Relaxed structures: InGaAl8As4P6

Biaxial strain was applied to InGaAl8As4P6 in the (001) plane. Positive strain is tensile. Indices refer to the conventional cell of the ordered crystal (Pm). On the hexagonal axes of the simpler crystal in which Ga and In aren't told apart, (001) is of the type {0001}. The atoms and the rest of the lattice relaxed, so that the only stress is the imposed one.

InGaAl8As4P6 (Pm), relaxed in HSE06 (VASP):
{"group": "Pm", "cell": {"a": 6.853, "b": 3.952, "c": 16.304, "beta": 98.1}, "sites": [["Al", "1a", 0.0021, 0, 0.9974], ["Al", "1a", 0.1987, 0, 0.6027], ["Al", "1a", 0.4008, 0, 0.205], ["Al", "1a", 0.7994, 0, 0.3951], ["Al", "1b", 0.2984, 0.5, 0.3979], ["Al", "1b", 0.4966, 0.5, 0.0003], ["Al", "1b", 0.703, 0.5, 0.6], ["Al", "1b", 0.9012, 0.5, 0.2018], ["As", "1a", 0.1482, 0, 0.4505], ["As", "1a", 0.3502, 0, 0.0536], ["As", "1b", 0.6512, 0.5, 0.4479], ["As", "1b", 0.8499, 0.5, 0.049], ["Ga", "1b", 0.1002, 0.5, 0.8], ["In", "1a", 0.6005, 0, 0.7997], ["P", "1a", 0.5482, 0, 0.6427], ["P", "1a", 0.7505, 0, 0.2484], ["P", "1a", 0.965, 0, 0.8509], ["P", "1b", 0.0506, 0.5, 0.6517], ["P", "1b", 0.249, 0.5, 0.2509], ["P", "1b", 0.4362, 0.5, 0.8547]]}

InGaAl8As4P6 (Pm), -1.5% biaxial strain in the (001) plane, relaxed in HSE06 (VASP):
{"group": "Pm", "cell": {"a": 6.75, "b": 3.892, "c": 16.426, "beta": 97.92}, "sites": [["Al", "1a", 0.002, 0, 0.9967], ["Al", "1a", 0.1979, 0, 0.6021], ["Al", "1a", 0.4005, 0, 0.2045], ["Al", "1a", 0.7993, 0, 0.3943], ["Al", "1b", 0.2982, 0.5, 0.3974], ["Al", "1b", 0.4965, 0.5, 0.9996], ["Al", "1b", 0.7033, 0.5, 0.5993], ["Al", "1b", 0.9012, 0.5, 0.2011], ["As", "1a", 0.1484, 0, 0.4513], ["As", "1a", 0.3504, 0, 0.0544], ["As", "1b", 0.6517, 0.5, 0.4486], ["As", "1b", 0.8504, 0.5, 0.0498], ["Ga", "1b", 0.0999, 0.5, 0.7996], ["In", "1a", 0.6, 0, 0.7983], ["P", "1a", 0.5482, 0, 0.6431], ["P", "1a", 0.7507, 0, 0.2489], ["P", "1a", 0.9649, 0, 0.8514], ["P", "1b", 0.0508, 0.5, 0.6525], ["P", "1b", 0.2491, 0.5, 0.2517], ["P", "1b", 0.4366, 0.5, 0.8553]]}

InGaAl8As4P6 (Pm), -1.5% biaxial strain in the (001) plane, relaxed in PBEsol (VASP):
{"group": "Pm", "cell": {"a": 6.741, "b": 3.901, "c": 16.403, "beta": 97.82}, "sites": [["Al", "1a", 0.0017, 0, 0.996], ["Al", "1a", 0.1982, 0, 0.6028], ["Al", "1a", 0.4006, 0, 0.2048], ["Al", "1a", 0.799, 0, 0.3941], ["Al", "1b", 0.2977, 0.5, 0.3977], ["Al", "1b", 0.4957, 0.5, 0.9993], ["Al", "1b", 0.704, 0.5, 0.5997], ["Al", "1b", 0.9013, 0.5, 0.2008], ["As", "1a", 0.1481, 0, 0.4519], ["As", "1a", 0.3502, 0, 0.0545], ["As", "1b", 0.6517, 0.5, 0.4488], ["As", "1b", 0.8502, 0.5, 0.0492], ["Ga", "1b", 0.0995, 0.5, 0.7994], ["In", "1a", 0.6, 0, 0.7984], ["P", "1a", 0.5489, 0, 0.6432], ["P", "1a", 0.7513, 0, 0.2486], ["P", "1a", 0.9655, 0, 0.8507], ["P", "1b", 0.0515, 0.5, 0.6531], ["P", "1b", 0.2492, 0.5, 0.2518], ["P", "1b", 0.4356, 0.5, 0.855]]}

InGaAl8As4P6 (Pm), -1.5% biaxial strain in the (001) plane, relaxed in r2SCAN (VASP):
{"group": "Pm", "cell": {"a": 6.747, "b": 3.9, "c": 16.406, "beta": 97.86}, "sites": [["Al", "1a", 0.0017, 0, 0.9966], ["Al", "1a", 0.1982, 0, 0.6023], ["Al", "1a", 0.4004, 0, 0.2045], ["Al", "1a", 0.799, 0, 0.3943], ["Al", "1b", 0.2979, 0.5, 0.3976], ["Al", "1b", 0.496, 0.5, 0.9998], ["Al", "1b", 0.7036, 0.5, 0.5993], ["Al", "1b", 0.9012, 0.5, 0.201], ["As", "1a", 0.1481, 0, 0.4514], ["As", "1a", 0.3501, 0, 0.0544], ["As", "1b", 0.6515, 0.5, 0.4485], ["As", "1b", 0.8501, 0.5, 0.0495], ["Ga", "1b", 0.1001, 0.5, 0.7995], ["In", "1a", 0.6002, 0, 0.7984], ["P", "1a", 0.5487, 0, 0.6428], ["P", "1a", 0.7509, 0, 0.2488], ["P", "1a", 0.9658, 0, 0.8513], ["P", "1b", 0.0512, 0.5, 0.6526], ["P", "1b", 0.2492, 0.5, 0.2518], ["P", "1b", 0.4361, 0.5, 0.8555]]}

InGaAl8As4P6 (Pm), -0.75% biaxial strain in the (001) plane, relaxed in HSE06 (VASP):
{"group": "Pm", "cell": {"a": 6.802, "b": 3.922, "c": 16.352, "beta": 98.01}, "sites": [["Al", "1a", 0.002, 0, 0.9971], ["Al", "1a", 0.1984, 0, 0.6025], ["Al", "1a", 0.4007, 0, 0.2048], ["Al", "1a", 0.7993, 0, 0.3947], ["Al", "1b", 0.2983, 0.5, 0.3977], ["Al", "1b", 0.4965, 0.5, 0], ["Al", "1b", 0.7032, 0.5, 0.5996], ["Al", "1b", 0.9012, 0.5, 0.2014], ["As", "1a", 0.1483, 0, 0.4509], ["As", "1a", 0.3503, 0, 0.054], ["As", "1b", 0.6514, 0.5, 0.4482], ["As", "1b", 0.8501, 0.5, 0.0493], ["Ga", "1b", 0.1, 0.5, 0.7998], ["In", "1a", 0.6004, 0, 0.7991], ["P", "1a", 0.5482, 0, 0.6429], ["P", "1a", 0.7506, 0, 0.2486], ["P", "1a", 0.9651, 0, 0.8511], ["P", "1b", 0.0507, 0.5, 0.652], ["P", "1b", 0.249, 0.5, 0.2513], ["P", "1b", 0.4363, 0.5, 0.855]]}

InGaAl8As4P6 (Pm), -0.75% biaxial strain in the (001) plane, relaxed in PBEsol (VASP):
{"group": "Pm", "cell": {"a": 6.793, "b": 3.93, "c": 16.338, "beta": 97.91}, "sites": [["Al", "1a", 0.0018, 0, 0.9965], ["Al", "1a", 0.1986, 0, 0.6031], ["Al", "1a", 0.4007, 0, 0.2051], ["Al", "1a", 0.7991, 0, 0.3945], ["Al", "1b", 0.2979, 0.5, 0.3979], ["Al", "1b", 0.4958, 0.5, 0.9997], ["Al", "1b", 0.7037, 0.5, 0.6001], ["Al", "1b", 0.9013, 0.5, 0.2012], ["As", "1a", 0.1481, 0, 0.4514], ["As", "1a", 0.3501, 0, 0.0541], ["As", "1b", 0.6515, 0.5, 0.4484], ["As", "1b", 0.8499, 0.5, 0.0488], ["Ga", "1b", 0.0997, 0.5, 0.7996], ["In", "1a", 0.6004, 0, 0.7992], ["P", "1a", 0.5488, 0, 0.6431], ["P", "1a", 0.7511, 0, 0.2483], ["P", "1a", 0.9656, 0, 0.8505], ["P", "1b", 0.0512, 0.5, 0.6526], ["P", "1b", 0.2491, 0.5, 0.2514], ["P", "1b", 0.4355, 0.5, 0.8546]]}

InGaAl8As4P6 (Pm), -0.75% biaxial strain in the (001) plane, relaxed in r2SCAN (VASP):
{"group": "Pm", "cell": {"a": 6.798, "b": 3.929, "c": 16.347, "beta": 97.95}, "sites": [["Al", "1a", 0.0019, 0, 0.9971], ["Al", "1a", 0.1986, 0, 0.6026], ["Al", "1a", 0.4008, 0, 0.2048], ["Al", "1a", 0.7992, 0, 0.3948], ["Al", "1b", 0.298, 0.5, 0.3978], ["Al", "1b", 0.4961, 0.5, 0], ["Al", "1b", 0.7033, 0.5, 0.5996], ["Al", "1b", 0.9012, 0.5, 0.2014], ["As", "1a", 0.1482, 0, 0.451], ["As", "1a", 0.3502, 0, 0.054], ["As", "1b", 0.6513, 0.5, 0.4481], ["As", "1b", 0.8499, 0.5, 0.0491], ["Ga", "1b", 0.0999, 0.5, 0.7997], ["In", "1a", 0.6003, 0, 0.7991], ["P", "1a", 0.5486, 0, 0.6426], ["P", "1a", 0.7509, 0, 0.2486], ["P", "1a", 0.9656, 0, 0.8511], ["P", "1b", 0.051, 0.5, 0.6521], ["P", "1b", 0.2492, 0.5, 0.2513], ["P", "1b", 0.4357, 0.5, 0.8551]]}

InGaAl8As4P6 (Pm), +0.75% biaxial strain in the (001) plane, relaxed in HSE06 (VASP):
{"group": "Pm", "cell": {"a": 6.904, "b": 3.981, "c": 16.246, "beta": 98.19}, "sites": [["Al", "1a", 0.0022, 0, 0.9978], ["Al", "1a", 0.1989, 0, 0.6029], ["Al", "1a", 0.401, 0, 0.2052], ["Al", "1a", 0.7995, 0, 0.3954], ["Al", "1b", 0.2986, 0.5, 0.3982], ["Al", "1b", 0.4968, 0.5, 0.0005], ["Al", "1b", 0.7028, 0.5, 0.6003], ["Al", "1b", 0.9013, 0.5, 0.2021], ["As", "1a", 0.1482, 0, 0.4501], ["As", "1a", 0.3501, 0, 0.0532], ["As", "1b", 0.6511, 0.5, 0.4476], ["As", "1b", 0.8498, 0.5, 0.0486], ["Ga", "1b", 0.1004, 0.5, 0.8003], ["In", "1a", 0.6007, 0, 0.8002], ["P", "1a", 0.548, 0, 0.6425], ["P", "1a", 0.7503, 0, 0.2482], ["P", "1a", 0.9648, 0, 0.8506], ["P", "1b", 0.0504, 0.5, 0.6513], ["P", "1b", 0.2489, 0.5, 0.2506], ["P", "1b", 0.4362, 0.5, 0.8543]]}

InGaAl8As4P6 (Pm), +0.75% biaxial strain in the (001) plane, relaxed in PBEsol (VASP):
{"group": "Pm", "cell": {"a": 6.895, "b": 3.99, "c": 16.212, "beta": 98.1}, "sites": [["Al", "1a", 0.0019, 0, 0.9972], ["Al", "1a", 0.1993, 0, 0.6037], ["Al", "1a", 0.401, 0, 0.2056], ["Al", "1a", 0.7992, 0, 0.3954], ["Al", "1b", 0.2982, 0.5, 0.3985], ["Al", "1b", 0.4962, 0.5, 0.0003], ["Al", "1b", 0.7034, 0.5, 0.6009], ["Al", "1b", 0.9014, 0.5, 0.2019], ["As", "1a", 0.148, 0, 0.4505], ["As", "1a", 0.35, 0, 0.0532], ["As", "1b", 0.6511, 0.5, 0.4477], ["As", "1b", 0.8496, 0.5, 0.0481], ["Ga", "1b", 0.1001, 0.5, 0.8001], ["In", "1a", 0.6008, 0, 0.8004], ["P", "1a", 0.5486, 0, 0.6426], ["P", "1a", 0.7507, 0, 0.2478], ["P", "1a", 0.9654, 0, 0.8499], ["P", "1b", 0.051, 0.5, 0.6517], ["P", "1b", 0.249, 0.5, 0.2506], ["P", "1b", 0.4353, 0.5, 0.8539]]}

InGaAl8As4P6 (Pm), +0.75% biaxial strain in the (001) plane, relaxed in r2SCAN (VASP):
{"group": "Pm", "cell": {"a": 6.901, "b": 3.989, "c": 16.233, "beta": 98.13}, "sites": [["Al", "1a", 0.0021, 0, 0.9978], ["Al", "1a", 0.1993, 0, 0.6032], ["Al", "1a", 0.4009, 0, 0.2053], ["Al", "1a", 0.7993, 0, 0.3955], ["Al", "1b", 0.2983, 0.5, 0.3984], ["Al", "1b", 0.4964, 0.5, 0.0006], ["Al", "1b", 0.7029, 0.5, 0.6003], ["Al", "1b", 0.9013, 0.5, 0.202], ["As", "1a", 0.148, 0, 0.4502], ["As", "1a", 0.3501, 0, 0.0532], ["As", "1b", 0.6509, 0.5, 0.4475], ["As", "1b", 0.8496, 0.5, 0.0484], ["Ga", "1b", 0.1003, 0.5, 0.8001], ["In", "1a", 0.6009, 0, 0.8004], ["P", "1a", 0.5484, 0, 0.6423], ["P", "1a", 0.7505, 0, 0.2481], ["P", "1a", 0.9656, 0, 0.8506], ["P", "1b", 0.0507, 0.5, 0.6513], ["P", "1b", 0.249, 0.5, 0.2507], ["P", "1b", 0.4355, 0.5, 0.8544]]}

InGaAl8As4P6 (Pm), +1.5% biaxial strain in the (001) plane, relaxed in HSE06 (VASP):
{"group": "Pm", "cell": {"a": 6.956, "b": 4.011, "c": 16.18, "beta": 98.28}, "sites": [["Al", "1a", 0.0023, 0, 0.9981], ["Al", "1a", 0.1993, 0, 0.6032], ["Al", "1a", 0.4011, 0, 0.2055], ["Al", "1a", 0.7995, 0, 0.3958], ["Al", "1b", 0.2987, 0.5, 0.3984], ["Al", "1b", 0.4968, 0.5, 0.0009], ["Al", "1b", 0.7027, 0.5, 0.6006], ["Al", "1b", 0.9013, 0.5, 0.2024], ["As", "1a", 0.1481, 0, 0.4497], ["As", "1a", 0.35, 0, 0.0528], ["As", "1b", 0.6508, 0.5, 0.4473], ["As", "1b", 0.8496, 0.5, 0.0482], ["Ga", "1b", 0.1005, 0.5, 0.8005], ["In", "1a", 0.601, 0, 0.8009], ["P", "1a", 0.548, 0, 0.6423], ["P", "1a", 0.7502, 0, 0.2479], ["P", "1a", 0.9648, 0, 0.8504], ["P", "1b", 0.0503, 0.5, 0.6509], ["P", "1b", 0.2489, 0.5, 0.2503], ["P", "1b", 0.4361, 0.5, 0.854]]}

InGaAl8As4P6 (Pm), +1.5% biaxial strain in the (001) plane, relaxed in PBEsol (VASP):
{"group": "Pm", "cell": {"a": 6.947, "b": 4.019, "c": 16.152, "beta": 98.2}, "sites": [["Al", "1a", 0.002, 0, 0.9976], ["Al", "1a", 0.1996, 0, 0.6039], ["Al", "1a", 0.4012, 0, 0.2059], ["Al", "1a", 0.7993, 0, 0.3957], ["Al", "1b", 0.2984, 0.5, 0.3987], ["Al", "1b", 0.4963, 0.5, 0.0007], ["Al", "1b", 0.7032, 0.5, 0.6012], ["Al", "1b", 0.9014, 0.5, 0.2023], ["As", "1a", 0.148, 0, 0.45], ["As", "1a", 0.3499, 0, 0.0527], ["As", "1b", 0.6509, 0.5, 0.4474], ["As", "1b", 0.8494, 0.5, 0.0477], ["Ga", "1b", 0.1002, 0.5, 0.8003], ["In", "1a", 0.601, 0, 0.801], ["P", "1a", 0.5485, 0, 0.6424], ["P", "1a", 0.7505, 0, 0.2475], ["P", "1a", 0.9653, 0, 0.8497], ["P", "1b", 0.0508, 0.5, 0.6513], ["P", "1b", 0.2489, 0.5, 0.2502], ["P", "1b", 0.4352, 0.5, 0.8536]]}

InGaAl8As4P6 (Pm), +1.5% biaxial strain in the (001) plane, relaxed in r2SCAN (VASP):
{"group": "Pm", "cell": {"a": 6.952, "b": 4.018, "c": 16.179, "beta": 98.22}, "sites": [["Al", "1a", 0.0022, 0, 0.9981], ["Al", "1a", 0.1995, 0, 0.6034], ["Al", "1a", 0.401, 0, 0.2055], ["Al", "1a", 0.7993, 0, 0.3958], ["Al", "1b", 0.2984, 0.5, 0.3986], ["Al", "1b", 0.4965, 0.5, 0.0009], ["Al", "1b", 0.7028, 0.5, 0.6006], ["Al", "1b", 0.9013, 0.5, 0.2023], ["As", "1a", 0.1479, 0, 0.4498], ["As", "1a", 0.35, 0, 0.0528], ["As", "1b", 0.6507, 0.5, 0.4472], ["As", "1b", 0.8495, 0.5, 0.0481], ["Ga", "1b", 0.1005, 0.5, 0.8004], ["In", "1a", 0.6011, 0, 0.8009], ["P", "1a", 0.5483, 0, 0.6421], ["P", "1a", 0.7503, 0, 0.2478], ["P", "1a", 0.9655, 0, 0.8504], ["P", "1b", 0.0506, 0.5, 0.651], ["P", "1b", 0.2489, 0.5, 0.2503], ["P", "1b", 0.4355, 0.5, 0.8541]]}

InGaAl8As4P6 (Pm), +1.5% biaxial strain in the (001) plane, other dimensions held, relaxed in HSE06 (VASP):
{"group": "Pm", "cell": {"a": 6.956, "b": 4.011, "c": 16.308, "beta": 98.22}, "sites": [["Al", "1a", 0.0022, 0, 0.9979], ["Al", "1a", 0.1992, 0, 0.6029], ["Al", "1a", 0.401, 0, 0.2052], ["Al", "1a", 0.7995, 0, 0.3956], ["Al", "1b", 0.2986, 0.5, 0.3982], ["Al", "1b", 0.4967, 0.5, 0.0006], ["Al", "1b", 0.7027, 0.5, 0.6004], ["Al", "1b", 0.9012, 0.5, 0.2022], ["As", "1a", 0.1482, 0, 0.4498], ["As", "1a", 0.3501, 0, 0.0529], ["As", "1b", 0.6509, 0.5, 0.4475], ["As", "1b", 0.8497, 0.5, 0.0485], ["Ga", "1b", 0.1006, 0.5, 0.8004], ["In", "1a", 0.6007, 0, 0.8005], ["P", "1a", 0.5481, 0, 0.6426], ["P", "1a", 0.7503, 0, 0.2482], ["P", "1a", 0.9647, 0, 0.8506], ["P", "1b", 0.0505, 0.5, 0.6512], ["P", "1b", 0.249, 0.5, 0.2505], ["P", "1b", 0.4363, 0.5, 0.8542]]}

InGaAl8As4P6 (Pm), +1.5% biaxial strain in the (001) plane, other dimensions held, relaxed in PBEsol (VASP):
{"group": "Pm", "cell": {"a": 6.947, "b": 4.019, "c": 16.279, "beta": 98.13}, "sites": [["Al", "1a", 0.0019, 0, 0.9974], ["Al", "1a", 0.1994, 0, 0.6037], ["Al", "1a", 0.401, 0, 0.2055], ["Al", "1a", 0.7993, 0, 0.3956], ["Al", "1b", 0.2983, 0.5, 0.3984], ["Al", "1b", 0.4962, 0.5, 0.0004], ["Al", "1b", 0.7032, 0.5, 0.601], ["Al", "1b", 0.9013, 0.5, 0.2021], ["As", "1a", 0.1481, 0, 0.4503], ["As", "1a", 0.3499, 0, 0.0529], ["As", "1b", 0.651, 0.5, 0.4477], ["As", "1b", 0.8495, 0.5, 0.0481], ["Ga", "1b", 0.1003, 0.5, 0.8002], ["In", "1a", 0.6007, 0, 0.8006], ["P", "1a", 0.5486, 0, 0.6427], ["P", "1a", 0.7506, 0, 0.2479], ["P", "1a", 0.9652, 0, 0.85], ["P", "1b", 0.0509, 0.5, 0.6516], ["P", "1b", 0.249, 0.5, 0.2505], ["P", "1b", 0.4355, 0.5, 0.8538]]}

InGaAl8As4P6 (Pm), +1.5% biaxial strain in the (001) plane, other dimensions held, relaxed in r2SCAN (VASP):
{"group": "Pm", "cell": {"a": 6.952, "b": 4.018, "c": 16.295, "beta": 98.16}, "sites": [["Al", "1a", 0.0022, 0, 0.9979], ["Al", "1a", 0.1994, 0, 0.6031], ["Al", "1a", 0.401, 0, 0.2052], ["Al", "1a", 0.7994, 0, 0.3957], ["Al", "1b", 0.2984, 0.5, 0.3983], ["Al", "1b", 0.4964, 0.5, 0.0006], ["Al", "1b", 0.7028, 0.5, 0.6004], ["Al", "1b", 0.9012, 0.5, 0.2021], ["As", "1a", 0.1481, 0, 0.4499], ["As", "1a", 0.3501, 0, 0.0529], ["As", "1b", 0.6509, 0.5, 0.4474], ["As", "1b", 0.8495, 0.5, 0.0483], ["Ga", "1b", 0.1003, 0.5, 0.8003], ["In", "1a", 0.6007, 0, 0.8006], ["P", "1a", 0.5484, 0, 0.6423], ["P", "1a", 0.7505, 0, 0.2482], ["P", "1a", 0.9653, 0, 0.8506], ["P", "1b", 0.0507, 0.5, 0.6512], ["P", "1b", 0.2491, 0.5, 0.2505], ["P", "1b", 0.4355, 0.5, 0.8543]]}
